Crystal record: Ga2TeSe (P-3m1)

The starting structure is that of GaSe (P6_3/mmc), with 1/2 of the Se replaced by Te in one ordered arrangement.

PBE+D3(BJ): plane-wave DFT (VASP), gave the structure
PBE0@PBE: hybrid DFT (GPAW), at the PBE+D3(BJ) geometry
PET-OMAD-S+D3(BJ): machine-learned potential, relaxed for itself
r2SCAN+D3(BJ): meta-GGA DFT (GPAW), at the PBE+D3(BJ) geometry

Computing times, on virtual CPUs of a shared server
Method | k-points | One run
PBE+D3(BJ) (VASP) | 8×8×2 | not given
r2SCAN+D3(BJ) (GPAW) | 8×8×2 | 80 s on 2 CPUs
PBE0@PBE (GPAW) | 4×4×1 | 26 s on 2 CPUs
PET-OMAD-S+D3(BJ) | n/a | under 1 s on 1 CPU
One run is the wall time to compute the 8-atom cell from scratch, at fixed geometry with those k-points, plus any analysis of its bands, orbitals and charges, which differs between methods.

Spin-orbit coupling is left out of the properties listed below, though the crystal holds Te.

Band gap (eV): PBE+D3(BJ) gives 0.39, PBE0@PBE gives 1.69, r2SCAN+D3(BJ) gives 0.75
Formation energy (eV/atom): PBE+D3(BJ) gives −0.405, PET-OMAD-S+D3(BJ) gives −0.360
Volume per atom (Å³): PBE+D3(BJ) gives 27.18, PET-OMAD-S+D3(BJ) gives 25.38
Bulk modulus (GPa): PET-OMAD-S+D3(BJ) gives 36
Harmonic-mean electron mass (m_e): PBE+D3(BJ) gives 0.079
Harmonic-mean hole mass (m_e): PBE+D3(BJ) gives 0.13

In PBE+D3(BJ) the gap is direct; the valence edge is mainly Se p, Te p and Ga p.

At 0 K, PBE+D3(BJ) finds no imaginary vibration at the zone centre.

The crystal is trigonal (P-3m1). Its primitive cell in fractional coordinates:
a, b, c = 3.931, 3.931, 16.247 Å; α, β, γ = 90°, 90°, 120°
Ga 0.3333 0.6667 0.164
Ga 0.6667 0.3333 0.6857
Ga 0.6667 0.3333 0.836
Ga 0.3333 0.6667 0.3143
Se 0.6667 0.3333 0.096
Se 0.3333 0.6667 0.904
Te 0.3333 0.6667 0.6027
Te 0.6667 0.3333 0.3973